Crystal record: Cd2MnB2O6 (P-1)

The starting structure is that of Cd3B2O6 (P-1), with the Cd on one of its sites replaced by Mn.

Method
VASP relaxed the atoms and the lattice in PBE+U, with PBE PAW potentials (B, O, Mn_pv, Cd), a 520 eV cutoff, Gaussian smearing of 0.05 eV, U = 3.9 eV on Mn d and 4×4×3 k-points along the computed cell's own vectors. r2SCAN was run once at that geometry, with no U, from the same starting spins. The spins are collinear and spin–orbit coupling is left out, so no moment has an orbital part. An atom's moment is the part within a sphere round it, so the atoms' moments needn't add up to the cell's. In a test, such moments on V to Ni lay typically 0.2 to 0.4 μB from measured ordered moments. In a test, a search of spin orders like the one below ended with antiparallel spins for three in four known antiferromagnets, and with parallel ones for seven in eight ferromagnets.

Computing times, on virtual CPUs of a shared Intel Xeon server
Method | k-points | Work | Runs | Total CPU time
PBE+U (VASP) | 4×4×3 | 1 cell of 22 atoms, relaxed | 5 | 2.2 h
r2SCAN (VASP) | 4×4×3 | 1 cell of 22 atoms, fixed geometry | 1 | 59 min
A total includes any relaxation, mostly from another method's geometry, and further runs for band edges, spin states, other properties or references, whose cells and meshes can differ.

The PBE+U formation energy is against the pure elements, each relaxed by the same method but with no U on Mn. It includes the fitted corrections of Wang et al. (2021) that the Materials Project uses: −0.687 eV for each O and −1.668 eV for each Mn. In a test on known compounds, such values lay typically 0.05 eV per atom from measured enthalpies, and over 0.18 in one case of ten. It doesn't show whether the crystal is stable against other compounds.

Structure
The crystal is triclinic (P-1). Its 22-atom cell in extended XYZ format, in Å:
22
Lattice="6.0838 0.0172 -0.0448 0.8274 6.1438 0.0289 1.1451 1.6493 7.2282" pbc="T T T"
B 4.966 4.551 4.587
B 3.09 3.26 2.625
B 0.83 1.2 1
B 7.227 6.611 6.213
O 4.885 5.576 3.653
O 3.171 2.234 3.56
O 4.185 4.533 5.745
O 3.871 3.277 1.468
O 2.099 0.595 0.984
O 5.957 7.215 6.228
O 5.82 3.477 4.331
O 2.236 4.333 2.882
O 7.373 3.19 7.036
O 0.684 4.621 0.176
O 6.393 1.489 2.214
O 1.664 6.321 4.999
Mn 2.921 6.465 3.241
Mn 5.135 1.346 3.971
Cd 3.998 1.457 0.039
Cd 4.059 6.353 7.173
Cd 6.086 3.946 2.088
Cd 1.97 3.864 5.124

Spin moments in μB, in the same order of atoms:
PBE+U: 0.00 0.00 0.00 0.00 0.00 0.00 0.00 0.00 0.02 −0.02 −0.01 0.01 0.00 0.00 0.00 0.00 4.64 −4.64 0.00 0.00 0.00 0.00
r2SCAN: 0.00 0.00 0.00 0.00 0.00 0.00 0.00 0.00 0.02 −0.02 −0.02 0.02 0.00 0.00 0.00 0.00 4.57 −4.57 0.00 0.00 0.00 0.00

Results
Net spin moment of the 22-atom cell: PBE+U gives 0.00 μB, r2SCAN gives 0.00 μB
Formation energy: PBE+U gives −2.208 eV/atom
Volume: PBE+U gives 12.27 Å³ per atom

In PBE+U the state given has antiparallel spins that cancel, and a gap at the computed k-points. Its spins started with sizes of 5 μB on Mn. The crystal was first relaxed from a start with parallel spins, and one other pattern of signs was then tried at that geometry. That lay 4 meV per atom of Mn below the first state, so it was relaxed in its turn and is the one given. The first had parallel spins, with a net moment of 10.00 μB for this cell. So small a difference leaves the true order open. The relaxation kept the symmetry of the atoms and their starting spins. Any distortions of under 0.02 Å were then averaged out.